Relaxed structures: InGa4AlP6

In InGa4AlP6, one Ga atom in 12 (site 1 of 4) was replaced by Ti or Fe. All runs used one cell of 36 atoms, in which the atoms and the lattice relaxed.

Ti substituting for Ga (site 1 of 4) in InGa4AlP6 (P3m1), 1 in 12, spin-polarized, relaxed in r2SCAN (VASP):
{"group": "P31m", "cell": {"a": 6.765, "c": 19.352}, "sites": [["Al", "1a", 0, 0, 0.1665], ["Al", "2b", "1/3", "2/3", 0.1675], ["Ga", "1a", 0, 0, 0.4927], ["Ga", "2b", "1/3", "2/3", 0.4922], ["Ga", "2b", "1/3", "2/3", 0.841], ["Ga", "3c", 0, 0.3331, 0.3295], ["Ga", "3c", 0, 0.3355, 0.0039], ["In", "3c", 0, 0.3355, 0.6645], ["P", "1a", 0, 0, 0.0436], ["P", "1a", 0, 0, 0.3701], ["P", "1a", 0, 0, 0.7171], ["P", "2b", "1/3", "2/3", 0.0449], ["P", "2b", "1/3", "2/3", 0.3697], ["P", "2b", "1/3", "2/3", 0.7184], ["P", "3c", 0, 0.333, 0.2069], ["P", "3c", 0, 0.3339, 0.5326], ["P", "3c", 0, 0.3398, 0.8816], ["Ti", "1a", 0, 0, 0.8413]]}

Ti substituting for Ga (site 1 of 4) in InGa4AlP6 (P3m1), 1 in 12, spin-polarized, relaxed in PBEsol (VASP):
{"group": "P31m", "cell": {"a": 6.747, "c": 19.283}, "sites": [["Al", "1a", 0, 0, 0.8335], ["Al", "2b", "1/3", "2/3", 0.8327], ["Ga", "1a", 0, 0, 0.507], ["Ga", "2b", "1/3", "2/3", 0.1593], ["Ga", "2b", "1/3", "2/3", 0.5073], ["Ga", "3c", 0, 0.3331, 0.6701], ["Ga", "3c", 0, 0.3353, 0.9965], ["In", "3c", 0, 0.3347, 0.3355], ["P", "1a", 0, 0, 0.2815], ["P", "1a", 0, 0, 0.6297], ["P", "1a", 0, 0, 0.9569], ["P", "2b", "1/3", "2/3", 0.2818], ["P", "2b", "1/3", "2/3", 0.6299], ["P", "2b", "1/3", "2/3", 0.9558], ["P", "3c", 0, 0.3331, 0.7928], ["P", "3c", 0, 0.3335, 0.4672], ["P", "3c", 0, 0.3381, 0.1191], ["Ti", "1a", 0, 0, 0.1582]]}

Fe substituting for Ga (site 1 of 4) in InGa4AlP6 (P3m1), 1 in 12, spin-polarized, relaxed in r2SCAN (VASP):
{"group": "P31m", "cell": {"a": 6.741, "c": 19.314}, "sites": [["Al", "1a", 0, 0, 0.8336], ["Al", "2b", "1/3", "2/3", 0.8335], ["Fe", "1a", 0, 0, 0.1584], ["Ga", "1a", 0, 0, 0.5074], ["Ga", "2b", "1/3", "2/3", 0.1593], ["Ga", "2b", "1/3", "2/3", 0.5067], ["Ga", "3c", 0, 0.3335, 0.6705], ["Ga", "3c", 0, 0.3337, 0.9977], ["In", "3c", 0, 0.3309, 0.3343], ["P", "1a", 0, 0, 0.277], ["P", "1a", 0, 0, 0.63], ["P", "1a", 0, 0, 0.9564], ["P", "2b", "1/3", "2/3", 0.2815], ["P", "2b", "1/3", "2/3", 0.6296], ["P", "2b", "1/3", "2/3", 0.9565], ["P", "3c", 0, 0.3322, 0.1202], ["P", "3c", 0, 0.3327, 0.4664], ["P", "3c", 0, 0.3335, 0.7932]]}

Fe substituting for Ga (site 1 of 4) in InGa4AlP6 (P3m1), 1 in 12, spin-polarized, relaxed in PBEsol (VASP):
{"group": "P31m", "cell": {"a": 6.7, "c": 19.278}, "sites": [["Al", "1a", 0, 0, 0.1664], ["Al", "2b", "1/3", "2/3", 0.1659], ["Fe", "1a", 0, 0, 0.8419], ["Ga", "1a", 0, 0, 0.4923], ["Ga", "2b", "1/3", "2/3", 0.4933], ["Ga", "2b", "1/3", "2/3", 0.8414], ["Ga", "3c", 0, 0.3328, 0.0017], ["Ga", "3c", 0, 0.3338, 0.3296], ["In", "3c", 0, 0.328, 0.6653], ["P", "1a", 0, 0, 0.0437], ["P", "1a", 0, 0, 0.3699], ["P", "1a", 0, 0, 0.7266], ["P", "2b", "1/3", "2/3", 0.0427], ["P", "2b", "1/3", "2/3", 0.3707], ["P", "2b", "1/3", "2/3", 0.7189], ["P", "3c", 0, 0.3222, 0.8791], ["P", "3c", 0, 0.3324, 0.5337], ["P", "3c", 0, 0.3338, 0.2071]]}
